Crystal record: Cs2ScInTe4 (C2)

This crystal was derived from CsAlTe2 (C2/c) by replacing 50% of the Al by Sc in an ordered pattern, then replacing Al by In.

The geometry is from r2SCAN (our DFT code, 500 eV cutoff) under symmetry constraints. Single-point runs followed with the hybrid HSE06 (our DFT code). Values from PBEsol (our DFT code) and the machine-learned potential PET-OMat-S follow a separate relaxation.

Computing times, on virtual CPUs of a shared AMD EPYC server
Method | k-points | One run
r2SCAN (our DFT code) | 4×4×4 | 2 min on 1 CPU
PBEsol (our DFT code) | 4×4×4 | 86 s on 1 CPU
r2SCAN+D3(BJ)-ATM (our DFT code) | 4×4×4 | 46 s on 1 CPU
mBEEF (VASP) | 4×4×4 | not given
DD-RSH-CAM (VASP) | 2×2×3 | not given
HSE06 (our DFT code) | 2×2×3 | 84 s on 1 CPU
PET-OMat-S | n/a | under 1 s on 1 CPU
One run is the wall time to compute the 8-atom cell from scratch, at fixed geometry with those k-points, plus any analysis of its bands, orbitals and charges, which differs between methods. One run of DD-RSH-CAM (VASP) leaves out the run for its permittivity.

Spin-orbit coupling is left out of the properties listed below, though the crystal holds Te.

The crystal is monoclinic (C2). Its primitive cell in extended XYZ format, in Å:
8
Lattice="8.0314 0.0728 -0.0092 -3.4999 7.229 -0.0092 -1.4237 -2.2942 6.2001" pbc="T T T"
Sc 1.86 3.108 1.541
In 1.261 1.891 4.641
Te 4.342 4.071 0.697
Te -1.236 0.955 5.515
Te 2.099 0.457 2.385
Te 0.991 4.544 3.767
Cs 6.093 0.481 1.541
Cs -2.979 4.522 4.641

Cs has 8 Te at 4.03 to 4.20 Å.

Band gap (eV): r2SCAN gives 2.26, HSE06 gives 2.67, PBEsol gives 1.82
Formation energy (eV/atom): r2SCAN gives −1.179, PBEsol gives −0.932, PET-OMat-S gives −0.987
Volume per atom (Å³): r2SCAN gives 45.15, PBEsol gives 41.94, PET-OMat-S gives 46.45
Bulk modulus (GPa): PBEsol gives 12, PET-OMat-S gives 9
Harmonic-mean electron mass (m_e): r2SCAN gives 0.636, PBEsol gives 0.478
Harmonic-mean hole mass (m_e): r2SCAN gives 1.15, PBEsol gives 0.94

In r2SCAN the valence edge is mainly Te p. mBJ in the program VASP has no result, as it failed a test of convergence.

At 0 K, r2SCAN finds a vibration that is very soft or unstable, though PBEsol in the program VASP finds no imaginary vibration at the zone centre.